Relaxed structures: ZrTiO4

Films of ZrTiO4 with (100) faces were cut to different thicknesses. Each has the bulk's composition, and bare surfaces. Indices refer to the conventional cell of the ordered crystal (Pmma). The in-plane lattice was held at the bulk's, and all atoms relaxed.

ZrTiO4 (Pmma), relaxed in PBE (SIESTA):
{"group": "Pmma", "cell": {"a": 3.93, "b": 3.913, "c": 10.282}, "sites": [["O", "2e", 0.25, 0, 0.3499], ["O", "2e", 0.25, 0, 0.922], ["O", "2f", 0.25, 0.5, 0.1936], ["O", "2f", 0.25, 0.5, 0.5781], ["Ti", "2f", 0.25, 0.5, 0.3883], ["Zr", "2e", 0.25, 0, 0.1368]]}

The (100) surface of ZrTiO4 (Pmma), 3.9 Å film, relaxed in PBEsol (VASP):
12
Lattice="3.8794 0 0 0 10.1469 0 0 0 14.9467" pbc="T T F"
O 1.94 4.928 6.245
O 0 0.627 6.341
O 1.94 8.229 6.402
Zr 0 8.817 6.815
Ti 1.94 6.38 7.24
O 0 6.764 7.354
O 0 3.383 7.593
Ti 1.94 3.767 7.706
Zr 0 1.33 8.131
O 1.94 1.918 8.545
O 0 9.52 8.605
O 1.94 5.219 8.702

The (100) surface of ZrTiO4 (Pmma), 3.9 Å film, relaxed in PBE (SIESTA):
12
Lattice="3.9127 0 0 0 10.2826 0 0 0 14.9467" pbc="T T F"
O 1.956 5.067 6.228
O 0 0.595 6.31
O 1.956 8.321 6.444
Zr 0 8.926 6.857
Ti 1.956 6.467 7.302
O 0 3.413 7.491
O 0 6.869 7.456
Ti 1.956 3.815 7.645
Zr 0 1.357 8.09
O 1.956 1.961 8.503
O 0 9.687 8.637
O 1.956 5.216 8.719

The (100) surface of ZrTiO4 (Pmma), 5.8 Å film, relaxed in PBEsol (VASP):
18
Lattice="3.8794 0 0 0 10.1469 0 0 0 16.8934" pbc="T T F"
O 1.94 8.277 5.96
O 0 6.58 6.396
O 0 0.574 6.486
Zr 0 8.796 6.46
Ti 1.94 6.315 6.724
O 1.94 4.527 6.856
Zr 0 1.138 8.447
O 1.94 1.703 8.447
O 0 3.273 8.447
Ti 1.94 3.612 8.447
O 1.94 6.816 8.447
O 0 9.005 8.447
O 1.94 4.527 10.038
Ti 1.94 6.315 10.169
O 0 0.574 10.408
Zr 0 8.796 10.434
O 0 6.58 10.497
O 1.94 8.277 10.934

The (100) surface of ZrTiO4 (Pmma), 5.8 Å film, relaxed in PBE (SIESTA):
18
Lattice="3.9127 0 0 0 10.2826 0 0 0 16.8934" pbc="T T F"
O 1.956 8.39 5.939
O 0 6.671 6.372
Zr 0 8.919 6.443
O 0 0.573 6.471
Ti 1.956 6.397 6.714
O 1.956 4.596 6.856
Zr 0 1.149 8.447
O 1.956 1.726 8.447
O 0 3.304 8.447
Ti 1.956 3.659 8.447
O 1.956 6.911 8.447
O 0 9.124 8.447
O 1.956 4.596 10.038
Ti 1.956 6.397 10.179
O 0 0.573 10.422
O 0 6.671 10.521
Zr 0 8.919 10.451
O 1.956 8.39 10.954

The (100) surface of ZrTiO4 (Pmma), 7.8 Å film, relaxed in PBEsol (VASP):
24
Lattice="3.8794 0 0 0 10.1469 0 0 0 18.8402" pbc="T T F"
O 1.94 8.266 6.181
O 0 0.627 6.393
O 1.94 4.509 6.527
O 0 6.644 6.608
Zr 0 8.821 6.601
Ti 1.94 6.283 6.816
Zr 0 1.341 8.239
O 1.94 1.93 8.282
O 0 3.515 8.315
Ti 1.94 3.889 8.267
O 0 9.27 8.51
O 1.94 5.95 8.572
O 0 0.877 10.33
O 1.94 4.197 10.268
O 0 6.632 10.525
Ti 1.94 6.258 10.573
O 1.94 8.217 10.558
Zr 0 8.805 10.601
Ti 1.94 3.864 12.024
Zr 0 1.326 12.239
O 0 3.503 12.232
O 1.94 5.638 12.314
O 0 9.52 12.447
O 1.94 1.881 12.659

The (100) surface of ZrTiO4 (Pmma), 7.8 Å film, relaxed in PBE (SIESTA):
24
Lattice="3.9127 0 0 0 10.2826 0 0 0 18.8402" pbc="T T F"
O 1.956 8.375 6.164
O 0 0.621 6.367
O 1.956 4.574 6.504
O 0 6.736 6.575
Zr 0 8.937 6.586
Ti 1.956 6.363 6.797
Zr 0 1.355 8.219
Ti 1.956 3.939 8.248
O 1.956 1.959 8.251
O 0 3.552 8.301
O 0 9.394 8.509
O 1.956 6.026 8.564
O 0 0.889 10.331
O 1.956 4.256 10.276
O 0 6.73 10.539
Ti 1.956 6.344 10.592
O 1.956 8.324 10.59
Zr 0 8.928 10.622
Ti 1.956 3.92 12.043
Zr 0 1.346 12.254
O 0 3.547 12.265
O 1.956 5.709 12.336
O 0 9.661 12.473
O 1.956 1.908 12.676
